Relaxed structures: La2TiO5

A uniaxial stress strained La2TiO5 along [100]. Positive strain is tensile. The atoms and the rest of the lattice relaxed, so that the only stress is the imposed one.

La2TiO5 (Pnma), relaxed in PBE (VASP):
{"group": "Pnma", "cell": {"a": 11.058, "b": 3.933, "c": 11.544}, "sites": [["La", "4c", 0.0984, 0.75, 0.2172], ["La", "4c", 0.1369, 0.75, 0.5591], ["O", "4c", 0.0082, 0.25, 0.6023], ["O", "4c", 0.0347, 0.75, 0.8335], ["O", "4c", 0.222, 0.25, 0.2297], ["O", "4c", 0.226, 0.75, 0.0341], ["O", "4c", 0.2382, 0.25, 0.8766], ["Ti", "4c", 0.1911, 0.75, 0.8731]]}

La2TiO5 (Pnma), -1% uniaxial strain along [100], relaxed in PBE (VASP):
{"group": "Pnma", "cell": {"a": 10.947, "b": 3.94, "c": 11.597}, "sites": [["La", "4c", 0.0993, 0.75, 0.218], ["La", "4c", 0.1376, 0.75, 0.5584], ["O", "4c", 0.0082, 0.25, 0.6022], ["O", "4c", 0.0314, 0.75, 0.8349], ["O", "4c", 0.2242, 0.25, 0.2306], ["O", "4c", 0.2249, 0.75, 0.0341], ["O", "4c", 0.2359, 0.25, 0.877], ["Ti", "4c", 0.1892, 0.75, 0.8737]]}

La2TiO5 (Pnma), -2% uniaxial strain along [100], relaxed in PBE (VASP):
{"group": "Pnma", "cell": {"a": 10.836, "b": 3.948, "c": 11.653}, "sites": [["La", "4c", 0.1002, 0.75, 0.2189], ["La", "4c", 0.1384, 0.75, 0.5577], ["O", "4c", 0.0082, 0.25, 0.6021], ["O", "4c", 0.0282, 0.75, 0.8364], ["O", "4c", 0.2238, 0.75, 0.0341], ["O", "4c", 0.2263, 0.25, 0.2315], ["O", "4c", 0.2335, 0.25, 0.8775], ["Ti", "4c", 0.1873, 0.75, 0.8744]]}

La2TiO5 (Pnma), -3% uniaxial strain along [100], relaxed in PBE (VASP):
{"group": "Pnma", "cell": {"a": 10.726, "b": 3.955, "c": 11.709}, "sites": [["La", "4c", 0.1012, 0.75, 0.2199], ["La", "4c", 0.1393, 0.75, 0.557], ["O", "4c", 0.008, 0.25, 0.602], ["O", "4c", 0.0246, 0.75, 0.8382], ["O", "4c", 0.2229, 0.75, 0.0342], ["O", "4c", 0.2287, 0.25, 0.2325], ["O", "4c", 0.2309, 0.25, 0.8781], ["Ti", "4c", 0.1852, 0.75, 0.8753]]}

La2TiO5 (Pnma), -3% uniaxial strain along [100], other dimensions held, relaxed in PBE (VASP):
{"group": "Pnma", "cell": {"a": 10.726, "b": 3.933, "c": 11.544}, "sites": [["La", "4c", 0.1, 0.75, 0.2182], ["La", "4c", 0.1381, 0.75, 0.5588], ["O", "4c", 0.0083, 0.25, 0.6022], ["O", "4c", 0.0257, 0.75, 0.8382], ["O", "4c", 0.2238, 0.75, 0.0359], ["O", "4c", 0.2271, 0.25, 0.232], ["O", "4c", 0.2313, 0.25, 0.8784], ["Ti", "4c", 0.1863, 0.75, 0.8756]]}
